Relaxed structures: SrRu2GeAs

One point defect at a time was put into SrRu2GeAs: As vacancy; Sr vacancy; Sr interstitial. The perfect cell has 25 atoms. Its lattice was held, and the atoms relaxed.

SrRu2GeAs (I4mm), relaxed in PBEsol:
{"group": "I4mm", "cell": {"a": 4.227, "c": 10.433}, "sites": [["As", "2a", 0, 0, 0.3632], ["Ge", "2a", 0, 0, 0.6376], ["Ru", "4b", 0, 0.5, 0.252], ["Sr", "2a", 0, 0, 0]]}

A neutral As vacancy in SrRu2GeAs (I4mm), 25-atom cell, relaxed in r2SCAN:
24
Lattice="-2.1262 6.3785 -5.3156 6.3785 2.1262 -5.3156 -6.3785 -2.1262 -5.3156" pbc="T T T"
Ru -2.153 4.237 -13.36
Ru 0 6.342 -13.329
Ge -2.13 6.353 -12.152
Sr -4.25 4.243 -10.659
Sr -0.03 4.204 -10.66
Sr -0.011 0.018 -10.586
As 2.174 2.104 -9.159
As -6.379 2.05 -9.121
As -2.122 2.292 -9.071
As 2.072 6.376 -9.138
Ru -2.115 0.047 -8.045
Ru -4.249 2.124 -7.981
Ru 0.025 2.119 -8.004
Ru 2.105 4.229 -8.012
Ru -2.132 4.824 -8.047
Ru -0.07 6.276 -7.957
Ge -4.239 -0.046 -6.876
Ge 4.241 4.21 -6.889
Ge -4.269 4.195 -6.761
Ge 0.005 4.191 -6.773
Sr -2.11 2.102 -5.314
Sr 2.131 2.085 -5.288
Ru -2.075 -0.112 -2.635
Ru 0.001 2.041 -2.644

A neutral As vacancy in SrRu2GeAs (I4mm), 25-atom cell, relaxed in PBEsol:
24
Lattice="-2.1136 6.3409 -5.2167 6.3409 2.1136 -5.2167 -6.3409 -2.1136 -5.2167" pbc="T T T"
Ru -2.142 4.213 -13.11
Ru 0.001 6.309 -13.08
Ge -2.115 6.314 -11.884
Sr -4.233 4.218 -10.469
Sr -0.024 4.179 -10.467
Sr -0.01 0.02 -10.389
As -6.344 2.041 -8.981
As 2.167 2.096 -9.016
As 2.055 6.345 -8.99
As -2.107 2.291 -8.93
Ru -2.1 0.055 -7.895
Ru 0.03 2.103 -7.856
Ru 2.092 4.21 -7.862
Ru -2.122 4.765 -7.911
Ru -4.226 2.109 -7.838
Ru -0.091 6.236 -7.829
Ge -4.216 -0.048 -6.713
Ge 4.216 4.186 -6.716
Ge -4.238 4.17 -6.601
Ge -0.003 4.166 -6.613
Sr -2.097 2.088 -5.213
Sr 2.122 2.076 -5.193
Ru -2.045 -0.111 -2.603
Ru -0.001 2.022 -2.607

A neutral Sr vacancy in SrRu2GeAs (I4mm), 25-atom cell, relaxed in r2SCAN:
{"group": "I4", "cell": {"a": 9.508, "c": 10.631}, "sites": [["As", "2a", 0, 0, 0.6389], ["As", "8c", 0.0996, 0.2985, 0.1402], ["Ge", "2a", 0, 0, 0.3602], ["Ge", "8c", 0.1, 0.2978, 0.8584], ["Ru", "4b", 0, 0.5, 0.2488], ["Ru", "8c", 0.0994, 0.8, 0.7462], ["Ru", "8c", 0.0997, 0.8006, 0.2502], ["Sr", "8c", 0.1033, 0.3026, 0.4999]]}

A neutral Sr vacancy in SrRu2GeAs (I4mm), 25-atom cell, relaxed in PBEsol:
{"group": "I4", "cell": {"a": 9.452, "c": 10.433}, "sites": [["As", "2a", 0, 0, 0.636], ["As", "8c", 0.0994, 0.2982, 0.137], ["Ge", "2a", 0, 0, 0.3635], ["Ge", "8c", 0.0997, 0.2974, 0.8624], ["Ru", "4b", 0, 0.5, 0.2485], ["Ru", "8c", 0.0995, 0.8, 0.7458], ["Ru", "8c", 0.0998, 0.8004, 0.25], ["Sr", "8c", 0.1021, 0.3022, 0.4997]]}

A neutral Sr interstitial in SrRu2GeAs (I4mm), 25-atom cell, relaxed in r2SCAN:
26
Lattice="-2.1262 6.3785 -5.3156 6.3785 2.1262 -5.3156 -6.3785 -2.1262 -5.3156" pbc="T T T"
Ru -2.13 4.249 -13.331
Ru -0.001 6.377 -13.305
Sr 0 2.126 -10.674
Sr -4.252 4.252 -10.635
Sr -0.04 4.884 -10.649
As -6.36 2.126 -9.154
As 2.126 6.378 -9.199
As 2.267 2.095 -9.064
As -2.267 2.158 -9.064
Ru -2.064 0.001 -8.103
Ru 2.064 4.251 -8.103
Ru -2.125 4.253 -7.99
Ru 0.003 6.381 -8.015
Ru -4.31 2.125 -7.927
Ru 0 2.126 -7.936
Ge -4.093 -0.027 -6.936
Ge 4.093 4.28 -6.936
Ge -0.031 0.002 -6.842
Ge -4.252 4.252 -6.811
Ge 0.031 4.25 -6.842
Sr -2.135 2.045 -5.327
Sr 2.135 2.207 -5.327
Sr -2.086 5.747 -5.333
As -0.018 0 -3.838
Ru 0 2.126 -2.77
Ru -2.068 0.001 -2.611

A neutral Sr interstitial in SrRu2GeAs (I4mm), 25-atom cell, relaxed in PBEsol:
26
Lattice="-2.1136 6.3409 -5.2167 6.3409 2.1136 -5.2167 -6.3409 -2.1136 -5.2167" pbc="T T T"
Ru -2.115 4.224 -13.078
Ru -0.005 6.341 -13.066
Sr 0 2.114 -10.477
Sr -0.031 4.828 -10.452
Sr -4.227 4.227 -10.438
As -6.327 2.114 -9.021
As 2.114 6.341 -9.049
As -2.263 2.141 -8.929
As 2.263 2.086 -8.929
Ru -2.045 0.002 -7.951
Ru 2.045 4.225 -7.951
Ru 0.001 6.344 -7.862
Ru -4.292 2.111 -7.785
Ru 0 2.114 -7.788
Ru -2.109 4.227 -7.849
Ge -4.057 -0.024 -6.767
Ge 4.057 4.251 -6.767
Ge -0.028 0.003 -6.67
Ge -4.227 4.227 -6.658
Ge 0.028 4.224 -6.67
Sr -2.123 2.054 -5.23
Sr 2.123 2.173 -5.23
Sr -2.082 5.74 -5.236
As -0.014 0 -3.804
Ru 0 2.114 -2.724
Ru -2.049 0.002 -2.569
